Relaxed structures: TiGa2

The outermost plane of Ga on both faces of a (001) film of TiGa2 was replaced by Al, Ge or In. The film has 12 atoms in its cell. They relaxed, at the in-plane lattice that an earlier step gave it.

A (001) film of TiGa2, about 12 Å thick, relaxed in PBEsol (GPAW):
12
Lattice="3.8813 0 0 0 3.8813 0 0 0 23.2915" pbc="T T F"
Ga 0 0 6.412
Ti 1.941 1.941 6.805
Ga 1.941 0 8.591
Ga 0 1.941 8.603
Ti 1.941 1.941 10.481
Ga 0 0 10.739
Ga 0 1.941 12.553
Ti 1.941 0 12.81
Ga 0 0 14.688
Ga 1.941 1.941 14.7
Ti 1.941 0 16.486
Ga 0 1.941 16.88

A (001) film of TiGa2, about 12 Å thick, relaxed in LDA (our DFT code):
12
Lattice="3.8813 0 0 0 3.8813 0 0 0 23.2915" pbc="T T F"
Ga 0 0 6.553
Ti 1.941 1.941 6.917
Ga 1.941 0 8.662
Ga 0 1.941 8.671
Ti 1.941 1.941 10.501
Ga 0 0 10.766
Ga 0 1.941 12.525
Ti 1.941 0 12.791
Ga 0 0 14.62
Ga 1.941 1.941 14.63
Ti 1.941 0 16.375
Ga 0 1.941 16.739

A (001) film of TiGa2, about 12 Å thick, with Al for the outermost Ga, relaxed in PBEsol (GPAW):
12
Lattice="3.8813 0 0 0 3.8813 0 0 0 23.3963" pbc="T T F"
Al 0 0 6.474
Ti 1.941 1.941 6.864
Ga 1.941 0 8.64
Ga 0 1.941 8.651
Ti 1.941 1.941 10.533
Ga 0 0 10.792
Ga 0 1.941 12.605
Ti 1.941 0 12.863
Ga 0 0 14.746
Ga 1.941 1.941 14.756
Ti 1.941 0 16.532
Al 0 1.941 16.923

A (001) film of TiGa2, about 12 Å thick, with Ge for the outermost Ga, relaxed in PBEsol (GPAW):
12
Lattice="3.8813 0 0 0 3.8813 0 0 0 23.3963" pbc="T T F"
Ge 0 0 6.422
Ti 1.941 1.941 6.825
Ga 1.941 0 8.655
Ga 0 1.941 8.665
Ti 1.941 1.941 10.506
Ga 0 0 10.808
Ga 0 1.941 12.589
Ti 1.941 0 12.89
Ga 0 0 14.731
Ga 1.941 1.941 14.741
Ti 1.941 0 16.571
Ge 0 1.941 16.974

A (001) film of TiGa2, about 12 Å thick, with In for the outermost Ga, relaxed in PBEsol (GPAW):
12
Lattice="3.8813 0 0 0 3.8813 0 0 0 23.3963" pbc="T T F"
In 0 0 6.181
Ti 1.941 1.941 6.871
Ga 1.941 0 8.65
Ga 0 1.941 8.666
Ti 1.941 1.941 10.543
Ga 0 0 10.786
Ga 0 1.941 12.611
Ti 1.941 0 12.854
Ga 0 0 14.73
Ga 1.941 1.941 14.746
Ti 1.941 0 16.525
In 0 1.941 17.215

A (001) film of TiGa2, about 12 Å thick, with In for the outermost Ga, relaxed in LDA (our DFT code):
12
Lattice="3.8813 0 0 0 3.8813 0 0 0 23.3963" pbc="T T F"
In 0 0 6.321
Ti 1.941 1.941 6.98
Ga 1.941 0 8.725
Ga 0 1.941 8.739
Ti 1.941 1.941 10.567
Ga 0 0 10.812
Ga 0 1.941 12.585
Ti 1.941 0 12.83
Ga 0 0 14.657
Ga 1.941 1.941 14.671
Ti 1.941 0 16.416
In 0 1.941 17.075
